Crystal record: CsKTa2O6 (Fm-3m)

CsKTa2O6 was derived from KTaO3 (Pm-3m) by replacing 50% of the K by Cs in an ordered pattern.

VASP relaxed the cell in HSE06, with PBE PAW potentials (O, K_sv, Cs_sv, Ta_pv), a 520 eV cutoff, Gaussian smearing of 0.02 eV, 25% exact exchange screened at 0.2 1/Å, and energies, forces and stresses corrected to twice the k-points along each axis by r2SCAN's change. A copy was also relaxed with r2SCAN (VASP) and the machine-learned potential SevenNet-0.

Computing times, on virtual CPUs of a shared Intel Xeon server
Method | k-points | One run
HSE06 (VASP) | 4×4×4 | 7.5 min on 16 CPUs
r2SCAN (VASP) | 7×7×7 | 2.6 min on 1 CPU
revTPSS (VASP) | 7×7×7 | 5.1 min on 1 CPU
rMS-RPBEl (VASP) | 7×7×7 | 2.6 min on 1 CPU
PBE0 (VASP) | 4×4×4 | 6.8 min on 12 CPUs
SevenNet-0 | n/a | under 1 s on 1 CPU
One run is the wall time to compute the 10-atom cell from scratch, at fixed geometry with those k-points, plus any analysis of its bands, orbitals and charges, which differs between methods. Semilocal runs correct the energies, forces and stresses of HSE06 (VASP) for a coarse k-mesh, and a single run's time leaves them out.

A machine-learned potential finds that this structure, once disturbed, distorts and gains at least 78 meV per atom.

The crystal is cubic (Fm-3m). Its primitive cell in POSCAR format:
CsKTa2O6
1.0
4.0463 0 4.0463
0 4.0463 4.0463
-4.0463 0 4.0463
O Cs K Ta
6 1 1 2
Direct
0 0.5 0
0.5 0.5 0.5
0.5 0 0
0 0 0.5
0 0.5 0.5
0.5 0.5 0
0 0 0
0.5 0 0.5
0.25 0.5 0.75
0.75 0.5 0.25

Property | HSE06 | r2SCAN | SevenNet-0
Band gap (eV) | 3.36 | 2.43 | n/a
Formation energy (eV/atom) | −2.592 | −2.782 | −2.550
Volume per atom (Å³) | 13.25 | 13.38 | 13.67
Bulk modulus (GPa) | n/a | n/a | 187
Harmonic-mean electron mass (m_e) | n/a | 0.422 | n/a
Shear modulus (GPa) | n/a | n/a | 117

In HSE06 the gap is direct in this ordered cell; the valence edge is mainly O p; the conduction edge is mainly Ta d.

At 0 K, PBEsol in the program VASP finds it unstable, with imaginary vibration at the zone centre (down to 122i cm⁻¹).